Computed properties of CsRbCd2SbAs (Imm2)

CsRbCd2SbAs was built from CsRbCd2Sb2 (P4mm) by replacing 50% of the Sb by As in an ordered pattern.

The geometry is from r2SCAN (our DFT code, 500 eV cutoff) under symmetry constraints. Values from the hybrid HSE06 (our DFT code), PBEsol (our DFT code) and r2SCAN+SOC (our DFT code) follow a separate relaxation.

Computing times, on virtual CPUs of a shared AMD EPYC server
Method | k-points | One run
r2SCAN (our DFT code) | 5×5×5 | 3.7 min on 2 CPUs
PBEsol (our DFT code) | 5×5×5 | 2.6 min on 1 CPU
mBEEF (VASP) | 5×5×5 | not given
r2SCAN+SOC (our DFT code) | 5×5×5 | 4 min on 8 CPUs
HSE06 (our DFT code) | 5×5×5 | 2.2 min on 12 CPUs
One run is the wall time to compute the 12-atom cell from scratch, at fixed geometry with those k-points, plus any analysis of its bands, orbitals and charges, which differs between methods.

The density of states is a broadened average over interpolated bands, and can be 20% or more from the value at the Fermi level itself.

The crystal is orthorhombic (Imm2). Its primitive cell in POSCAR format:
CsRbCd2SbAs
1.0
-4.7957 4.7957 0
-4.8106 -4.8106 0
4.8032 0.0075 8.7586
Rb Cd As Sb Cs
2 4 2 2 2
Direct
0.1618 0.6618 0.3237
0.658 0.158 0.316
0.0758 0.0893 0.6527
0.5769 0.5634 0.6527
0.5769 0.0893 0.6527
0.0758 0.5634 0.6527
0.2351 0.2351 0.4702
0.9165 0.4165 0.833
0.73 0.73 0.4599
0.4207 0.9207 0.8414
0.005 0.005 0.01
0.5031 0.5031 0.0063

Property | r2SCAN | HSE06 | PBEsol | r2SCAN+SOC
Band gap (eV) | 0.17 | 0.48 | 0.00 | 0.03
Formation energy (eV/atom) | −0.523 | −0.472 | −0.395 | −0.523
Volume per atom (Å³) | 33.68 | 33.95 | 32.26 | 33.66
Bulk modulus (GPa) | 20 | n/a | 20 | n/a
Density of states within 0.4 eV of E_F (states/eV per atom) | n/a | n/a | 0.10 | n/a
Shear modulus (GPa) | 11 | n/a | 12 | n/a

At 0 K, PBEsol finds no imaginary vibration at the zone centre. Its r2SCAN energy of mixing from CsRbCd2Sb2 and CsRbCd2As2 in the P4mm structure is +10 meV/atom.